Relaxed structures: HfZr2N3

In HfZr2N3, every Zr atom was replaced by Ti or Nb. Each began in the structure of HfZr2N3, and the atoms and the lattice relaxed within its symmetry.

HfZr2N3 (I4/mmm), relaxed in optB88-vdW (VASP):
{"group": "I4/mmm", "cell": {"a": 3.235, "c": 13.741}, "sites": [["Hf", "2a", 0, 0, 0], ["N", "2b", 0, 0, 0.5], ["N", "4e", 0, 0, 0.1623], ["Zr", "4e", 0, 0, 0.3306]]}

HfZr2N3 (I4/mmm), relaxed in r2SCAN (our DFT code):
{"group": "I4/mmm", "cell": {"a": 3.228, "c": 13.724}, "sites": [["Hf", "2a", 0, 0, 0], ["N", "2b", 0, 0, 0.5], ["N", "4e", 0, 0, 0.1613], ["Zr", "4e", 0, 0, 0.3296]]}

HfZr2N3 (I4/mmm), relaxed in PW91 (SIESTA):
{"group": "I4/mmm", "cell": {"a": 3.243, "c": 13.775}, "sites": [["Hf", "2a", 0, 0, 0], ["N", "2b", 0, 0, 0.5], ["N", "4e", 0, 0, 0.1628], ["Zr", "4e", 0, 0, 0.3308]]}

HfTi2N3 (I4/mmm), relaxed in optB88-vdW (VASP):
{"group": "I4/mmm", "cell": {"a": 3.086, "c": 13.132}, "sites": [["Hf", "2a", 0, 0, 0], ["N", "2b", 0, 0, 0.5], ["N", "4e", 0, 0, 0.1673], ["Ti", "4e", 0, 0, 0.3251]]}

HfTi2N3 (I4/mmm), relaxed in PW91 (SIESTA):
{"group": "I4/mmm", "cell": {"a": 3.093, "c": 13.166}, "sites": [["Hf", "2a", 0, 0, 0], ["N", "2b", 0, 0, 0.5], ["N", "4e", 0, 0, 0.1676], ["Ti", "4e", 0, 0, 0.3251]]}

HfNb2N3 (I4/mmm), unstable to distortion according to a learned potential, relaxed in optB88-vdW (VASP):
{"group": "I4/mmm", "cell": {"a": 3.164, "c": 13.617}, "sites": [["Hf", "2a", 0, 0, 0], ["N", "2b", 0, 0, 0.5], ["N", "4e", 0, 0, 0.159], ["Nb", "4e", 0, 0, 0.3219]]}

HfNb2N3 (I4/mmm), unstable to distortion according to a learned potential, relaxed in PW91 (SIESTA):
{"group": "I4/mmm", "cell": {"a": 3.159, "c": 13.578}, "sites": [["Hf", "2a", 0, 0, 0], ["N", "2b", 0, 0, 0.5], ["N", "4e", 0, 0, 0.1606], ["Nb", "4e", 0, 0, 0.3222]]}

HfNb2N3 (I4/mmm), held on the lattice of HfZr2N3, relaxed in optB88-vdW (VASP):
{"group": "I4/mmm", "cell": {"a": 3.235, "c": 13.741}, "sites": [["Hf", "2a", 0, 0, 0], ["N", "2b", 0, 0, 0.5], ["N", "4e", 0, 0, 0.1593], ["Nb", "4e", 0, 0, 0.3217]]}

HfNb2N3 (I4/mmm), held on the lattice of HfZr2N3, relaxed in r2SCAN (our DFT code):
{"group": "I4/mmm", "cell": {"a": 3.227, "c": 13.725}, "sites": [["Hf", "2a", 0, 0, 0], ["N", "2b", 0, 0, 0.5], ["N", "4e", 0, 0, 0.1595], ["Nb", "4e", 0, 0, 0.3207]]}

HfNb2N3 (I4/mmm), held on the lattice of HfZr2N3, relaxed in PW91 (SIESTA):
{"group": "I4/mmm", "cell": {"a": 3.243, "c": 13.776}, "sites": [["Hf", "2a", 0, 0, 0], ["N", "2b", 0, 0, 0.5], ["N", "4e", 0, 0, 0.1604], ["Nb", "4e", 0, 0, 0.3214]]}
